Relaxed structures: Ru3Co2Ni

Superlattices of Ru3Co2Ni and Ru3Co2Cu were built with (0001) interfaces. Each has n planes of Ni and then n of Cu, and n was varied. Each stands free: its atoms and lattice relaxed, so the two kinds of layer share one in-plane lattice. The two pure crystals are given unstrained, in the same structure.

Ru6Co4CuNi (P3m1), 2 + 2 superlattice, spin-polarized, relaxed in PBEsol:
{"group": "P3m1", "cell": {"a": 2.628, "c": 48.912}, "sites": [["Co", "1a", 0, 0, 0.0634], ["Co", "1a", 0, 0, 0.3151], ["Co", "1a", 0, 0, 0.5666], ["Co", "1a", 0, 0, 0.8149], ["Co", "1b", "1/3", "2/3", 0.1014], ["Co", "1b", "1/3", "2/3", 0.353], ["Co", "1b", "1/3", "2/3", 0.6049], ["Co", "1b", "1/3", "2/3", 0.8532], ["Cu", "1a", 0, 0, 0.1423], ["Cu", "1a", 0, 0, 0.3939], ["Ni", "1a", 0, 0, 0.644], ["Ni", "1a", 0, 0, 0.8924], ["Ru", "1a", 0, 0, 0.2294], ["Ru", "1a", 0, 0, 0.481], ["Ru", "1a", 0, 0, 0.7295], ["Ru", "1a", 0, 0, 0.9778], ["Ru", "1b", "1/3", "2/3", 0.0212], ["Ru", "1b", "1/3", "2/3", 0.1866], ["Ru", "1b", "1/3", "2/3", 0.2727], ["Ru", "1b", "1/3", "2/3", 0.4382], ["Ru", "1b", "1/3", "2/3", 0.5244], ["Ru", "1b", "1/3", "2/3", 0.6864], ["Ru", "1b", "1/3", "2/3", 0.7728], ["Ru", "1b", "1/3", "2/3", 0.9347]]}
